Relaxed structures: In4GeS3

In In4GeS3, every S atom was replaced by O or Te. Each began in the structure of In4GeS3, and the atoms and the lattice relaxed within its symmetry.

In4GeO3 (I4/mmm), unstable to distortion according to a learned potential, relaxed in PBEsol (VASP):
{"group": "I4/mmm", "cell": {"a": 5.19, "c": 9.741}, "sites": [["Ge", "2a", 0, 0, 0], ["In", "4c", 0, 0.5, 0], ["In", "4e", 0, 0, 0.2711], ["O", "2b", 0, 0, 0.5], ["O", "4d", 0, 0.5, 0.25]]}

In4GeTe3 (I4/mmm), unstable to distortion according to a learned potential, relaxed in PBEsol (VASP):
{"group": "I4/mmm", "cell": {"a": 6.05, "c": 12.041}, "sites": [["Ge", "2a", 0, 0, 0], ["In", "4c", 0, 0.5, 0], ["In", "4e", 0, 0, 0.2342], ["Te", "2b", 0, 0, 0.5], ["Te", "4d", 0, 0.5, 0.25]]}
